TiSnP2I2 (Pm)

This crystal was derived from HfSnP2Br2 (Pm; itself made from SnS2 by substitution) by replacing Br by I, then replacing Hf by Ti.

How was it computed?
Structure relaxed by PBE+D3(BJ) in the program VASP.

Computing times, on virtual CPUs of a shared server
Method | k-points | One run
PBE+D3(BJ) (VASP) | 6×10×5 | 3.8 min on 2 CPUs
One run is the wall time to compute the 6-atom cell from scratch, at fixed geometry with those k-points, plus any analysis of its bands, orbitals and charges, which differs between methods.

The density of states is a broadened average over interpolated bands, and can be 20% or more from the value at the Fermi level itself. The formation energy's elemental references include the I2 molecule and orthorhombic P.

Where are the atoms?
data_TiSnP2I2
_symmetry_space_group_name_H-M 'Pm'
_symmetry_Int_Tables_number 6
_cell_length_a 5.973
_cell_length_b 3.781
_cell_length_c 6.807
_cell_angle_alpha 90
_cell_angle_beta 92.07
_cell_angle_gamma 90
loop_
_atom_site_label
_atom_site_fract_x
_atom_site_fract_y
_atom_site_fract_z
P1 0.7301 0.5 0.1583
P2 0.2862 0 0.2982
I1 0.7319 0 0.6902
I2 0.247 0.5 0.8676
Sn1 0.0434 0.5 0.4268
Ti1 0.9614 0 0.0589

What does the calculation predict?
Property | PBE+D3(BJ)
Formation energy (eV/atom) | −0.387
Volume per atom (Å³) | 25.61
Density of states at E_F (states/eV per atom) | 0.35

It has no band gap in PBE+D3(BJ), and the states at the Fermi level are mainly I p, P p and Ti d. Local-orbital rev-vdW-DF2 in the program CP2K disagrees on the volume per atom, giving 28.19 Å³.